Relaxed structures: LuBi2O4Cl

In LuBi2O4Cl, every Cl atom was replaced by Br or I. Each began in the structure of LuBi2O4Cl, and the atoms and the lattice relaxed within its symmetry.

LuBi2O4Cl (P4/mmm), relaxed in LDA (GPAW):
{"group": "P4/mmm", "cell": {"a": 3.775, "c": 8.667}, "sites": [["Bi", "2h", 0.5, 0.5, 0.2826], ["Cl", "1b", 0, 0, 0.5], ["Lu", "1a", 0, 0, 0], ["O", "4i", 0, 0.5, 0.153]]}

LuBi2O4Br (P4/mmm), relaxed in LDA (GPAW):
{"group": "P4/mmm", "cell": {"a": 3.794, "c": 8.942}, "sites": [["Bi", "2h", 0.5, 0.5, 0.2729], ["Br", "1b", 0, 0, 0.5], ["Lu", "1a", 0, 0, 0], ["O", "4i", 0, 0.5, 0.1479]]}

LuBi2O4Br (P4/mmm), relaxed in r2SCAN (VASP):
{"group": "P4/mmm", "cell": {"a": 3.855, "c": 9.238}, "sites": [["Bi", "2h", 0.5, 0.5, 0.2671], ["Br", "1b", 0, 0, 0.5], ["Lu", "1a", 0, 0, 0], ["O", "4i", 0, 0.5, 0.1458]]}

LuBi2O4I (P4/mmm), relaxed in LDA (GPAW):
{"group": "P4/mmm", "cell": {"a": 3.823, "c": 9.372}, "sites": [["Bi", "2h", 0.5, 0.5, 0.2587], ["I", "1b", 0, 0, 0.5], ["Lu", "1a", 0, 0, 0], ["O", "4i", 0, 0.5, 0.1406]]}

LuBi2O4Br (P4/mmm), held on the lattice of LuBi2O4Cl, relaxed in LDA (GPAW):
{"group": "P4/mmm", "cell": {"a": 3.776, "c": 8.666}, "sites": [["Bi", "2h", 0.5, 0.5, 0.2797], ["Br", "1b", 0, 0, 0.5], ["Lu", "1a", 0, 0, 0], ["O", "4i", 0, 0.5, 0.1513]]}

LuBi2O4Br (P4/mmm), held on the lattice of LuBi2O4Cl, relaxed in r2SCAN (VASP):
{"group": "P4/mmm", "cell": {"a": 3.838, "c": 8.948}, "sites": [["Bi", "2h", 0.5, 0.5, 0.2738], ["Br", "1b", 0, 0, 0.5], ["Lu", "1a", 0, 0, 0], ["O", "4i", 0, 0.5, 0.1492]]}
